Computed properties of Pd7Cu (Fmmm)

This crystal was derived from Ag7Cu (Fmmm) by replacing Ag by Pd.

How was it computed?
PBEsol: plane-wave DFT, gave the structure
HSE06: hybrid DFT, relaxed for itself
PET-OMat-S: machine-learned potential, relaxed for itself
r2SCAN: meta-GGA DFT, relaxed for itself

Computing times, on virtual CPUs of a shared AMD EPYC server
Method | k-points | One run
PBEsol | 8×8×8 | 58 s on 1 CPU
r2SCAN | 8×8×8 | 57 s on 1 CPU
HSE06 | 7×7×7 | 46 s on 8 CPUs
HSE12s | 7×7×7 | 54 s on 8 CPUs
PET-OMat-S | n/a | under 1 s on 1 CPU
One run is the wall time to compute the 8-atom cell from scratch, at fixed geometry with those k-points, plus any analysis of its bands, orbitals and charges, which differs between methods.

HSE06 tends to make a metal's bands too wide and its moments too large, so a GGA is often nearer to measurement. The density of states is a broadened average over interpolated bands, and can be 20% or more from the value at the Fermi level itself.

Where are the atoms?
{"space_group": "Fmmm (No. 69)", "abc_angstrom": [5.429, 7.702, 10.875], "angles": [90, 90, 90], "sites": [["Cu", "4a", 0, 0, 0], ["Pd", "4b", 0, 0, 0.5], ["Pd", "8i", 0, 0, 0.2478], ["Pd", "16j", 0.25, 0.25, 0.1233]]}

What does the calculation predict?
Property | PBEsol | HSE06 | PET-OMat-S | r2SCAN
Formation energy (eV/atom) | −0.016 | −0.052 | −0.033 | −0.023
Volume per atom (Å³) | 14.21 | 14.64 | 14.91 | 14.55
Bulk modulus (GPa) | 200 | n/a | 155 | 182
Density of states at E_F (states/eV per atom) | 1.82 | 1.11 | n/a | 1.74
Shear modulus (GPa) | 54 | n/a | 38 | 43
Debye temperature from elasticity (K) | 296 | n/a | 250 | 266
Highest phonon at Γ (cm⁻¹) | 234 | n/a | 213 | 224

It has no band gap in PBEsol, and the states at the Fermi level are mainly Pd d. It has none in HSE06 or HSE12s either. The tight-binding model GFN1-xTB disagrees on the shear modulus, giving 20 GPa.

What is known of its stability?
At 0 K, PBEsol finds no imaginary vibration at the zone centre.